Relaxed structures: GaAl5P4Sb2

In GaAl5P4Sb2, one Sb atom in 4 (next to 4 Al) was replaced by S or Ge. All runs used one cell of 24 atoms, in which the atoms and the lattice relaxed.

S substituting for Sb (next to 4 Al) in GaAl5P4Sb2 (P1), 1 in 4, relaxed in r2SCAN (VASP):
24
Lattice="0.0078 -4.0138 -6.5545 0.0125 -4.0087 6.5513 -10.2698 -1.9791 -0.0044" pbc="T T T"
S -8.107 -5.992 -4.107
Sb -4.55 -3.999 -4.14
Al -5.866 -6.022 -3.256
Al -9.266 -4.071 -3.193
Al -2.125 -4.037 -3.179
P -5.72 -6.01 -0.927
P -9.137 -7.983 -0.809
P -9.149 -4.002 -0.815
P -2.199 -4.018 -0.795
P -5.695 -1.993 -0.717
Ga -4.532 -7.969 -0.205
Al -7.971 -5.991 -0.181
Ga -4.549 -4.039 -0.195
Al -8.005 -1.98 -0.145
Al -1.136 -6.013 0.043
Al -1.147 -2.005 0.031
Sb -8.019 -5.989 2.434
Sb -4.478 -3.992 2.425
P -1.141 -6.052 2.471
P -1.102 -1.96 2.458
Al -2.025 -3.984 3.364
Al -9.237 -3.899 3.367
Al -5.672 -5.99 3.511
P -2.184 -4.004 5.746

S substituting for Sb (next to 4 Al) in GaAl5P4Sb2 (P1), 1 in 4, relaxed in PBEsol (VASP):
24
Lattice="0.009 -4.0109 -6.5364 0.0146 -4.0057 6.5333 -10.2458 -1.9735 -0.0052" pbc="T T T"
S -8.097 -5.982 -4.115
Sb -4.547 -3.985 -4.139
Al -5.861 -6.018 -3.272
Al -9.249 -4.067 -3.188
Al -2.127 -4.036 -3.169
P -5.694 -6.004 -0.937
P -9.112 -7.972 -0.802
P -9.126 -3.997 -0.81
P -2.197 -4.016 -0.787
P -5.667 -1.994 -0.679
Ga -4.512 -7.955 -0.219
Al -7.943 -5.982 -0.183
Ga -4.532 -4.046 -0.197
Al -7.987 -1.976 -0.145
Al -1.132 -6.007 0.046
Al -1.145 -2.005 0.03
Sb -7.995 -5.98 2.43
Sb -4.459 -3.994 2.418
P -1.103 -1.955 2.447
P -1.15 -6.048 2.463
Al -2.006 -3.978 3.357
Al -9.214 -3.887 3.357
Al -5.656 -5.982 3.528
P -2.177 -3.999 5.736

Ge substituting for Sb (next to 4 Al) in GaAl5P4Sb2 (P1), 1 in 4, relaxed in r2SCAN (VASP):
24
Lattice="0.0044 -3.9088 -6.6347 -0.0052 -3.9087 6.6347 -10.479 -1.9553 0.0076" pbc="T T T"
Ge -8.179 -5.865 -4.236
Sb -4.549 -3.938 -4.185
Al -9.464 -7.674 -3.209
Al -6.012 -5.87 -3.2
Al -9.469 -4.054 -3.213
Al -2.13 -3.914 -3.218
P -5.846 -5.864 -0.857
P -9.388 -7.82 -0.834
P -9.387 -3.906 -0.838
P -2.284 -3.909 -0.811
P -5.854 -1.956 -0.812
Ga -4.628 -7.816 -0.167
Al -8.174 -5.863 -0.183
Ga -4.629 -3.914 -0.165
Al -8.186 -1.955 -0.056
Al -1.154 -5.861 0.06
Al -1.152 -1.956 0.059
Sb -8.211 -5.864 2.448
P -1.153 -5.869 2.494
Sb -4.528 -3.879 2.453
P -1.14 -1.948 2.492
Al -2.1 -3.904 3.428
Al -5.853 -5.857 3.495
P -2.283 -3.908 5.827

Ge substituting for Sb (next to 4 Al) in GaAl5P4Sb2 (P1), 1 in 4, relaxed in PBEsol (VASP):
24
Lattice="0.0029 -3.8963 -6.6286 -0.0042 -3.8965 6.6287 -10.4669 -1.9498 0.0057" pbc="T T T"
Ge -8.164 -5.848 -4.25
Sb -4.541 -3.931 -4.185
Al -9.456 -7.64 -3.207
Al -6.01 -5.853 -3.19
Al -9.461 -4.054 -3.212
Al -2.126 -3.902 -3.21
P -9.382 -7.796 -0.835
P -5.834 -5.845 -0.846
P -9.382 -3.894 -0.84
P -2.289 -3.897 -0.807
P -5.843 -1.948 -0.809
Ga -4.621 -7.791 -0.169
Al -8.163 -5.845 -0.186
Ga -4.622 -3.898 -0.166
Al -8.174 -1.95 -0.074
Al -1.157 -5.842 0.064
Al -1.154 -1.951 0.063
Sb -8.209 -5.847 2.445
Sb -4.513 -3.862 2.447
P -1.153 -5.851 2.488
P -1.139 -1.943 2.487
Al -2.091 -3.892 3.433
Al -5.847 -5.837 3.487
P -2.286 -3.896 5.827
